Relaxed structures: AgZnNbO4

Biaxial strain was applied to AgZnNbO4 in the (001) plane. Positive strain is tensile. The atoms and the rest of the lattice relaxed, so that the only stress is the imposed one.

AgZnNbO4 (I-4), relaxed in SG4 (VASP):
{"group": "I-4", "cell": {"a": 5.135, "c": 8.652}, "sites": [["Ag", "2a", 0, 0, 0], ["Nb", "2d", 0, 0.5, 0.75], ["O", "8g", 0.173, 0.2638, 0.6247], ["Zn", "2b", 0, 0, 0.5]]}

AgZnNbO4 (I-4), -1.5% biaxial strain in the (001) plane, relaxed in HSE06 (VASP):
{"group": "I-4", "cell": {"a": 5.146, "c": 8.86}, "sites": [["Ag", "2a", 0, 0, 0], ["Nb", "2d", 0, 0.5, 0.75], ["O", "8g", 0.1655, 0.2646, 0.6265], ["Zn", "2b", 0, 0, 0.5]]}

AgZnNbO4 (I-4), -1.5% biaxial strain in the (001) plane, relaxed in PBEsol (GPAW):
{"group": "I-4", "cell": {"a": 5.021, "c": 8.829}, "sites": [["Ag", "2a", 0, 0, 0], ["Nb", "2d", 0, 0.5, 0.75], ["O", "8g", 0.1759, 0.2608, 0.627], ["Zn", "2b", 0, 0, 0.5]]}

AgZnNbO4 (I-4), -1.5% biaxial strain in the (001) plane, relaxed in r2SCAN (VASP):
{"group": "I-4", "cell": {"a": 5.075, "c": 8.875}, "sites": [["Ag", "2a", 0, 0, 0], ["Nb", "2d", 0, 0.5, 0.75], ["O", "8g", 0.1724, 0.2603, 0.6268], ["Zn", "2b", 0, 0, 0.5]]}

AgZnNbO4 (I-4), -1.5% biaxial strain in the (001) plane, relaxed in SG4 (VASP):
{"group": "I-4", "cell": {"a": 5.057, "c": 8.834}, "sites": [["Ag", "2a", 0, 0, 0], ["Nb", "2d", 0, 0.5, 0.75], ["O", "8g", 0.1753, 0.2613, 0.6265], ["Zn", "2b", 0, 0, 0.5]]}

AgZnNbO4 (I-4), -0.75% biaxial strain in the (001) plane, relaxed in HSE06 (VASP):
{"group": "I-4", "cell": {"a": 5.185, "c": 8.773}, "sites": [["Ag", "2a", 0, 0, 0], ["Nb", "2d", 0, 0.5, 0.75], ["O", "8g", 0.1644, 0.2657, 0.6257], ["Zn", "2b", 0, 0, 0.5]]}

AgZnNbO4 (I-4), -0.75% biaxial strain in the (001) plane, relaxed in PBEsol (GPAW):
{"group": "I-4", "cell": {"a": 5.059, "c": 8.74}, "sites": [["Ag", "2a", 0, 0, 0], ["Nb", "2d", 0, 0.5, 0.75], ["O", "8g", 0.1747, 0.2621, 0.6262], ["Zn", "2b", 0, 0, 0.5]]}

AgZnNbO4 (I-4), -0.75% biaxial strain in the (001) plane, relaxed in r2SCAN (VASP):
{"group": "I-4", "cell": {"a": 5.114, "c": 8.783}, "sites": [["Ag", "2a", 0, 0, 0], ["Nb", "2d", 0, 0.5, 0.75], ["O", "8g", 0.1713, 0.2615, 0.6259], ["Zn", "2b", 0, 0, 0.5]]}

AgZnNbO4 (I-4), -0.75% biaxial strain in the (001) plane, relaxed in SG4 (VASP):
{"group": "I-4", "cell": {"a": 5.096, "c": 8.744}, "sites": [["Ag", "2a", 0, 0, 0], ["Nb", "2d", 0, 0.5, 0.75], ["O", "8g", 0.1741, 0.2625, 0.6256], ["Zn", "2b", 0, 0, 0.5]]}

AgZnNbO4 (I-4), +0.75% biaxial strain in the (001) plane, relaxed in HSE06 (VASP):
{"group": "I-4", "cell": {"a": 5.263, "c": 8.595}, "sites": [["Ag", "2a", 0, 0, 0], ["Nb", "2d", 0, 0.5, 0.75], ["O", "8g", 0.162, 0.2678, 0.6241], ["Zn", "2b", 0, 0, 0.5]]}

AgZnNbO4 (I-4), +0.75% biaxial strain in the (001) plane, relaxed in PBEsol (GPAW):
{"group": "I-4", "cell": {"a": 5.136, "c": 8.558}, "sites": [["Ag", "2a", 0, 0, 0], ["Nb", "2d", 0, 0.5, 0.75], ["O", "8g", 0.1725, 0.2646, 0.6244], ["Zn", "2b", 0, 0, 0.5]]}

AgZnNbO4 (I-4), +0.75% biaxial strain in the (001) plane, relaxed in r2SCAN (VASP):
{"group": "I-4", "cell": {"a": 5.191, "c": 8.591}, "sites": [["Ag", "2a", 0, 0, 0], ["Nb", "2d", 0, 0.5, 0.75], ["O", "8g", 0.1693, 0.2639, 0.6242], ["Zn", "2b", 0, 0, 0.5]]}

AgZnNbO4 (I-4), +0.75% biaxial strain in the (001) plane, relaxed in SG4 (VASP):
{"group": "I-4", "cell": {"a": 5.173, "c": 8.56}, "sites": [["Ag", "2a", 0, 0, 0], ["Nb", "2d", 0, 0.5, 0.75], ["O", "8g", 0.1719, 0.265, 0.6238], ["Zn", "2b", 0, 0, 0.5]]}

AgZnNbO4 (I-4), +1.5% biaxial strain in the (001) plane, relaxed in HSE06 (VASP):
{"group": "I-4", "cell": {"a": 5.303, "c": 8.504}, "sites": [["Ag", "2a", 0, 0, 0], ["Nb", "2d", 0, 0.5, 0.75], ["O", "8g", 0.1609, 0.2688, 0.6232], ["Zn", "2b", 0, 0, 0.5]]}

AgZnNbO4 (I-4), +1.5% biaxial strain in the (001) plane, relaxed in PBEsol (GPAW):
{"group": "I-4", "cell": {"a": 5.174, "c": 8.465}, "sites": [["Ag", "2a", 0, 0, 0], ["Nb", "2d", 0, 0.5, 0.75], ["O", "8g", 0.1714, 0.2658, 0.6234], ["Zn", "2b", 0, 0, 0.5]]}

AgZnNbO4 (I-4), +1.5% biaxial strain in the (001) plane, relaxed in r2SCAN (VASP):
{"group": "I-4", "cell": {"a": 5.23, "c": 8.494}, "sites": [["Ag", "2a", 0, 0, 0], ["Nb", "2d", 0, 0.5, 0.75], ["O", "8g", 0.1683, 0.265, 0.6233], ["Zn", "2b", 0, 0, 0.5]]}

AgZnNbO4 (I-4), +1.5% biaxial strain in the (001) plane, relaxed in SG4 (VASP):
{"group": "I-4", "cell": {"a": 5.212, "c": 8.465}, "sites": [["Ag", "2a", 0, 0, 0], ["Nb", "2d", 0, 0.5, 0.75], ["O", "8g", 0.1708, 0.2662, 0.6229], ["Zn", "2b", 0, 0, 0.5]]}

AgZnNbO4 (I-4), +1.5% biaxial strain in the (001) plane, other dimensions held, relaxed in HSE06 (VASP):
{"group": "I-4", "cell": {"a": 5.303, "c": 8.684}, "sites": [["Ag", "2a", 0, 0, 0], ["Nb", "2d", 0, 0.5, 0.75], ["O", "8g", 0.1577, 0.2687, 0.624], ["Zn", "2b", 0, 0, 0.5]]}

AgZnNbO4 (I-4), +1.5% biaxial strain in the (001) plane, other dimensions held, relaxed in PBEsol (GPAW):
{"group": "I-4", "cell": {"a": 5.174, "c": 8.65}, "sites": [["Ag", "2a", 0, 0, 0], ["Nb", "2d", 0, 0.5, 0.75], ["O", "8g", 0.1682, 0.2662, 0.6239], ["Zn", "2b", 0, 0, 0.5]]}

AgZnNbO4 (I-4), +1.5% biaxial strain in the (001) plane, other dimensions held, relaxed in r2SCAN (VASP):
{"group": "I-4", "cell": {"a": 5.23, "c": 8.688}, "sites": [["Ag", "2a", 0, 0, 0], ["Nb", "2d", 0, 0.5, 0.75], ["O", "8g", 0.1648, 0.2654, 0.6238], ["Zn", "2b", 0, 0, 0.5]]}

AgZnNbO4 (I-4), +1.5% biaxial strain in the (001) plane, other dimensions held, relaxed in SG4 (VASP):
{"group": "I-4", "cell": {"a": 5.212, "c": 8.653}, "sites": [["Ag", "2a", 0, 0, 0], ["Nb", "2d", 0, 0.5, 0.75], ["O", "8g", 0.1675, 0.2665, 0.6234], ["Zn", "2b", 0, 0, 0.5]]}
